Relaxed structures: Fe3Co3Pt

In Fe3Co3Pt, a fraction x of the Co atoms was replaced by Ni. Every composition used one cell of 14 atoms with 6 of these sites, and the atoms and the lattice relaxed.

Fe3Co3Pt (I4mm), spin-polarized, relaxed in PBEsol:
{"group": "I4mm", "cell": {"a": 2.783, "c": 20.965}, "sites": [["Co", "2a", 0, 0, 0.0024], ["Co", "2a", 0, 0, 0.5709], ["Co", "2a", 0, 0, 0.7008], ["Fe", "2a", 0, 0, 0.1374], ["Fe", "2a", 0, 0, 0.4368], ["Fe", "2a", 0, 0, 0.8667], ["Pt", "2a", 0, 0, 0.2849]]}

Fe3Co3Pt (I4mm), spin-polarized, relaxed in r2SCAN:
{"group": "I4mm", "cell": {"a": 2.824, "c": 21.135}, "sites": [["Co", "2a", 0, 0, 0.0035], ["Co", "2a", 0, 0, 0.5702], ["Co", "2a", 0, 0, 0.7022], ["Fe", "2a", 0, 0, 0.1381], ["Fe", "2a", 0, 0, 0.437], ["Fe", "2a", 0, 0, 0.8646], ["Pt", "2a", 0, 0, 0.2844]]}

Fe6Co5NiPt2 (Amm2), spin-polarized, relaxed in r2SCAN:
{"group": "Amm2", "cell": {"a": 3.989, "b": 3.99, "c": 21.167}, "sites": [["Co", "2a", 0, 0, 0.5714], ["Co", "2a", 0, 0, 0.7025], ["Co", "2b", 0.5, 0, 0.0714], ["Co", "2b", 0.5, 0, 0.2024], ["Co", "2b", 0.5, 0, 0.5038], ["Fe", "2a", 0, 0, 0.137], ["Fe", "2a", 0, 0, 0.4367], ["Fe", "2a", 0, 0, 0.8645], ["Fe", "2b", 0.5, 0, 0.3647], ["Fe", "2b", 0.5, 0, 0.6379], ["Fe", "2b", 0.5, 0, 0.9367], ["Ni", "2a", 0, 0, 0.0023], ["Pt", "2a", 0, 0, 0.2842], ["Pt", "2b", 0.5, 0, 0.7843]]}

Fe6Co3Ni3Pt2 (Amm2), spin-polarized, relaxed in r2SCAN:
{"group": "Amm2", "cell": {"a": 4.001, "b": 4.002, "c": 21.04}, "sites": [["Co", "2a", 0, 0, 0.5721], ["Co", "2a", 0, 0, 0.7036], ["Co", "2b", 0.5, 0, 0.0722], ["Fe", "2a", 0, 0, 0.1365], ["Fe", "2a", 0, 0, 0.4369], ["Fe", "2a", 0, 0, 0.8646], ["Fe", "2b", 0.5, 0, 0.3645], ["Fe", "2b", 0.5, 0, 0.6365], ["Fe", "2b", 0.5, 0, 0.9369], ["Ni", "2a", 0, 0, 0.0027], ["Ni", "2b", 0.5, 0, 0.2009], ["Ni", "2b", 0.5, 0, 0.5027], ["Pt", "2a", 0, 0, 0.2849], ["Pt", "2b", 0.5, 0, 0.7849]]}

Fe6CoNi5Pt2 (Amm2), spin-polarized, unstable to distortion according to a learned potential, relaxed in r2SCAN:
{"group": "Amm2", "cell": {"a": 4.021, "b": 4.021, "c": 20.758}, "sites": [["Co", "2a", 0, 0, 0.4287], ["Fe", "2a", 0, 0, 0.1354], ["Fe", "2a", 0, 0, 0.5633], ["Fe", "2a", 0, 0, 0.8629], ["Fe", "2b", 0.5, 0, 0.0608], ["Fe", "2b", 0.5, 0, 0.3629], ["Fe", "2b", 0.5, 0, 0.6355], ["Ni", "2a", 0, 0, 0.2995], ["Ni", "2a", 0, 0, 0.9978], ["Ni", "2b", 0.5, 0, 0.4978], ["Ni", "2b", 0.5, 0, 0.7992], ["Ni", "2b", 0.5, 0, 0.9267], ["Pt", "2a", 0, 0, 0.7147], ["Pt", "2b", 0.5, 0, 0.2147]]}

Fe3Ni3Pt (I4mm), spin-polarized, relaxed in PBEsol:
{"group": "I4mm", "cell": {"a": 2.886, "c": 19.475}, "sites": [["Fe", "2a", 0, 0, 0.1368], ["Fe", "2a", 0, 0, 0.4384], ["Fe", "2a", 0, 0, 0.866], ["Ni", "2a", 0, 0, 0.0021], ["Ni", "2a", 0, 0, 0.571], ["Ni", "2a", 0, 0, 0.7003], ["Pt", "2a", 0, 0, 0.2854]]}

Fe3Ni3Pt (I4mm), spin-polarized, relaxed in r2SCAN:
{"group": "I4mm", "cell": {"a": 2.86, "c": 20.438}, "sites": [["Fe", "2a", 0, 0, 0.1366], ["Fe", "2a", 0, 0, 0.4391], ["Fe", "2a", 0, 0, 0.8649], ["Ni", "2a", 0, 0, 0.0022], ["Ni", "2a", 0, 0, 0.5721], ["Ni", "2a", 0, 0, 0.7], ["Pt", "2a", 0, 0, 0.2852]]}
